Relaxed structures: Ge5Si3C2

Films of Ge5Si3C2 with (100) faces were cut to different thicknesses. Each has the bulk's composition, and bare surfaces. Indices refer to the conventional cell of the ordered crystal (Imm2). The in-plane lattice was held at the bulk's, and all atoms relaxed.

Ge5Si3C2 (Imm2), relaxed in LDA (CP2K):
{"group": "Imm2", "cell": {"a": 3.558, "b": 3.583, "c": 25.636}, "sites": [["C", "2a", 0, 0, 0.0931], ["C", "2b", 0, 0.5, 0.9583], ["Ge", "2a", 0, 0, 0.3041], ["Ge", "2a", 0, 0, 0.4993], ["Ge", "2a", 0, 0, 0.6874], ["Ge", "2a", 0, 0, 0.9173], ["Ge", "2b", 0, 0.5, 0.7448], ["Si", "2b", 0, 0.5, 0.1302], ["Si", "2b", 0, 0.5, 0.3597], ["Si", "2b", 0, 0.5, 0.5558]]}

The (100) surface of Ge5Si3C2 (Imm2), 3.6 Å film, relaxed in r2SCAN (our DFT code):
20
Lattice="3.6301 0 0 0 25.9816 0 0 0 14.7954" pbc="T T F"
C 1.815 9.931 5.241
Si 0 9.509 5.413
Ge 0 20.687 5.759
Ge 0 18.419 6.701
Si 1.815 10.599 7.047
Ge 0 12.222 6.954
Ge 1.815 21.709 7.124
C 0 14.082 7.168
Ge 1.815 14.964 7.155
Si 0 4.279 7.369
Si 1.815 17.27 7.426
C 1.815 1.091 7.628
Ge 0 1.973 7.641
Ge 0 8.719 7.671
Si 0 23.59 7.748
Ge 1.815 25.213 7.841
Ge 1.815 5.429 8.095
Ge 1.815 7.696 9.037
Si 1.815 22.5 9.382
C 0 22.922 9.554

The (100) surface of Ge5Si3C2 (Imm2), 3.6 Å film, relaxed in PBEsol (our DFT code):
20
Lattice="3.6302 0 0 0 25.9662 0 0 0 14.7954" pbc="T T F"
C 1.815 10.042 5.368
Si 0 9.64 5.501
Ge 0 20.602 5.75
Ge 0 18.354 6.755
Ge 0 12.196 7.097
Ge 1.815 21.654 7.092
Si 0 4.27 7.202
Si 1.815 10.548 7.239
C 0 14.069 7.236
Ge 1.815 14.948 7.23
C 1.815 1.086 7.56
Ge 0 1.965 7.566
Si 1.815 17.253 7.593
Si 0 23.531 7.556
Ge 0 8.671 7.703
Ge 1.815 25.179 7.699
Ge 1.815 5.37 8.04
Ge 1.815 7.619 9.045
Si 1.815 22.623 9.294
C 0 23.025 9.427

The (100) surface of Ge5Si3C2 (Imm2), 3.6 Å film, relaxed in LDA (CP2K):
20
Lattice="3.5834 0 0 0 25.6342 0 0 0 14.7954" pbc="T T F"
C 1.792 9.809 5.28
Si 0 9.389 5.418
Ge 0 20.4 5.779
Ge 0 18.173 6.74
Ge 0 12.065 6.963
Si 1.792 10.463 7.075
C 0 13.902 7.14
Ge 1.792 14.768 7.144
Ge 1.792 21.392 7.144
Si 0 4.22 7.305
Si 1.792 17.037 7.491
C 1.792 1.085 7.656
Ge 0 1.951 7.651
Ge 0 8.575 7.652
Si 0 23.28 7.72
Ge 1.792 24.882 7.833
Ge 1.792 5.356 8.055
Ge 1.792 7.583 9.016
Si 1.792 22.206 9.377
C 0 22.626 9.516

The (100) surface of Ge5Si3C2 (Imm2), 5.4 Å film, relaxed in r2SCAN (our DFT code) (doubtful: the cells may differ in a second way, such as a distortion that only some of them made, so their differences needn't come from the stated change):
30
Lattice="3.6301 0 0 0 25.9816 0 0 0 16.5908" pbc="T T F"
Ge 1.815 22.638 5.613
Si 0 2.806 6.015
Ge 1.815 0.055 6.449
Si 0 24.288 6.541
C 1.815 10.033 6.7
Ge 1.815 4.104 6.756
Si 0 9.466 6.793
Ge 1.815 15.328 6.763
Ge 0 20.862 6.988
C 0 14.489 7.567
C 1.815 0.744 8.295
Ge 0 1.922 8.295
Ge 1.815 6.017 8.295
Ge 0 7.582 8.295
Si 1.815 10.998 8.295
Ge 0 12.625 8.295
Si 1.815 17.258 8.295
Ge 0 18.668 8.295
Si 1.815 22.607 8.295
C 0 23.681 8.295
C 0 14.489 9.024
Ge 0 20.862 9.603
Ge 1.815 4.104 9.835
Si 0 9.466 9.797
Ge 1.815 15.328 9.828
C 1.815 10.033 9.891
Si 0 24.288 10.049
Ge 1.815 0.055 10.142
Si 0 2.806 10.575
Ge 1.815 22.638 10.977

The (100) surface of Ge5Si3C2 (Imm2), 5.4 Å film, relaxed in PBEsol (our DFT code) (doubtful: the cells may differ in a second way, such as a distortion that only some of them made, so their differences needn't come from the stated change):
30
Lattice="3.6302 0 0 0 25.9662 0 0 0 16.5908" pbc="T T F"
Ge 1.815 22.645 5.572
Si 0 2.585 5.993
Ge 1.815 0.077 6.384
Si 0 24.254 6.522
C 1.815 10.085 6.693
Si 0 9.547 6.823
Ge 1.815 15.376 6.766
Ge 1.815 3.929 6.932
Ge 0 20.934 6.985
C 0 14.552 7.567
C 1.815 0.584 8.295
Ge 0 1.722 8.295
Ge 1.815 6.007 8.295
Ge 0 7.628 8.295
Si 1.815 11.038 8.295
Ge 0 12.68 8.295
Si 1.815 17.307 8.295
Ge 0 18.729 8.295
Si 1.815 22.655 8.295
C 0 23.695 8.295
C 0 14.552 9.024
Ge 0 20.934 9.606
Ge 1.815 3.929 9.659
Si 0 9.547 9.768
Ge 1.815 15.376 9.825
C 1.815 10.085 9.898
Si 0 24.254 10.069
Ge 1.815 0.077 10.206
Si 0 2.585 10.598
Ge 1.815 22.645 11.019

The (100) surface of Ge5Si3C2 (Imm2), 5.4 Å film, relaxed in LDA (CP2K) (doubtful: the cells may differ in a second way, such as a distortion that only some of them made, so their differences needn't come from the stated change):
30
Lattice="3.5834 0 0 0 25.6342 0 0 0 16.5908" pbc="T T F"
Ge 1.792 22.083 5.786
Si 0 2.789 6.021
Ge 1.792 0.041 6.546
Si 0 24.015 6.532
Ge 1.792 4.118 6.74
C 1.792 9.889 6.726
Si 0 9.336 6.788
Ge 1.792 15.102 6.784
Ge 0 20.506 6.99
C 0 14.284 7.57
C 1.792 0.848 8.295
Ge 0 1.985 8.295
Ge 1.792 5.97 8.295
Ge 0 7.5 8.295
Si 1.792 10.863 8.295
Ge 0 12.449 8.295
Si 1.792 16.99 8.295
Ge 0 18.395 8.295
Si 1.792 22.461 8.295
C 0 23.5 8.295
C 0 14.284 9.021
Ge 0 20.506 9.601
Si 0 9.336 9.803
Ge 1.792 15.102 9.807
Ge 1.792 4.118 9.85
C 1.792 9.889 9.865
Ge 1.792 0.041 10.045
Si 0 24.015 10.059
Si 0 2.789 10.57
Ge 1.792 22.083 10.805

The (100) surface of Ge5Si3C2 (Imm2), 7.2 Å film, relaxed in r2SCAN (our DFT code):
40
Lattice="3.6301 0 0 0 25.9816 0 0 0 18.3862" pbc="T T F"
C 1.815 10.037 5.831
Ge 1.815 15.509 5.812
Si 0 9.37 5.88
C 0 14.661 5.871
Ge 0 20.841 6.414
Si 0 2.233 7.047
Si 1.815 11.457 7.031
Ge 0 13.065 6.999
Ge 1.815 3.772 7.133
Ge 1.815 22.494 7.172
Ge 0 7.551 7.395
Si 1.815 17.23 7.484
Ge 1.815 0.157 7.786
Ge 0 18.703 7.863
Si 0 24.28 7.896
Ge 1.815 6.103 8.016
C 1.815 10.591 8.712
Si 0 9.623 8.792
C 0 14.013 8.757
Ge 1.815 15.133 8.862
Ge 0 2.143 9.524
C 1.815 1.023 9.63
Si 1.815 22.613 9.594
C 0 23.582 9.674
Ge 0 19.094 10.37
Ge 1.815 5.712 10.523
Si 1.815 11.289 10.491
Ge 0 13.148 10.6
Si 0 4.24 10.902
Ge 1.815 20.542 10.991
Ge 0 9.503 11.214
Si 1.815 15.224 11.339
Ge 0 16.763 11.253
Ge 1.815 0.075 11.387
Si 0 24.447 11.355
Ge 1.815 7.85 11.972
C 1.815 1.67 12.515
Si 1.815 22.36 12.507
Ge 0 2.518 12.574
C 0 23.028 12.555

The (100) surface of Ge5Si3C2 (Imm2), 7.2 Å film, relaxed in PBEsol (our DFT code):
40
Lattice="3.6302 0 0 0 25.9662 0 0 0 18.3862" pbc="T T F"
C 1.815 10.018 5.828
Ge 1.815 15.484 5.815
Si 0 9.405 5.942
C 0 14.642 5.863
Ge 0 20.877 6.484
Si 1.815 11.427 7.036
Ge 0 13.049 6.989
Si 0 2.133 7.067
Ge 1.815 3.707 7.249
Ge 1.815 22.54 7.17
Ge 0 7.548 7.425
Si 1.815 17.218 7.47
Ge 1.815 0.174 7.806
Ge 0 18.706 7.83
Si 0 24.298 7.887
Ge 1.815 6.063 8.058
C 1.815 10.6 8.731
C 0 14.008 8.734
Si 0 9.667 8.756
Ge 1.815 15.114 8.825
Ge 0 2.131 9.561
Si 1.815 22.65 9.63
C 1.815 1.025 9.653
C 0 23.583 9.655
Ge 0 19.046 10.328
Si 1.815 11.315 10.499
Ge 1.815 5.723 10.556
Ge 0 13.157 10.581
Si 0 4.235 10.917
Ge 1.815 20.531 10.961
Ge 0 16.69 11.138
Ge 0 9.556 11.216
Si 1.815 15.116 11.32
Si 0 24.411 11.35
Ge 1.815 0.066 11.398
Ge 1.815 7.894 11.902
Si 1.815 22.388 12.445
C 1.815 1.659 12.523
Ge 0 2.501 12.571
C 0 23.002 12.558

The (100) surface of Ge5Si3C2 (Imm2), 7.2 Å film, relaxed in LDA (CP2K):
40
Lattice="3.5834 0 0 0 25.6342 0 0 0 18.3862" pbc="T T F"
C 1.792 9.89 5.913
C 0 14.447 5.945
Ge 1.792 15.274 5.852
Si 0 9.246 5.967
Ge 0 20.551 6.494
Si 0 2.169 7.047
Si 1.792 11.294 7.106
Ge 0 12.885 7.069
Ge 1.792 22.215 7.115
Ge 1.792 3.724 7.182
Ge 0 7.454 7.479
Si 1.792 16.985 7.483
Ge 1.792 0.18 7.795
Ge 0 18.444 7.856
Si 0 24.013 7.859
Ge 1.792 6.008 8.065
C 1.792 10.448 8.779
C 0 13.848 8.776
Si 0 9.5 8.852
Ge 1.792 14.949 8.881
Ge 0 2.132 9.505
Si 1.792 22.317 9.534
C 1.792 1.031 9.611
C 0 23.265 9.608
Ge 0 18.825 10.321
Ge 1.792 5.627 10.53
Si 1.792 11.196 10.527
Ge 0 12.997 10.591
Si 0 4.168 10.903
Ge 1.792 20.271 10.907
Ge 0 16.541 11.204
Ge 1.792 0.068 11.317
Ge 0 9.398 11.271
Si 1.792 14.986 11.34
Si 0 24.111 11.28
Ge 1.792 7.734 11.892
C 1.792 1.63 12.441
Si 1.792 22.063 12.419
Ge 0 2.457 12.534
C 0 22.707 12.473
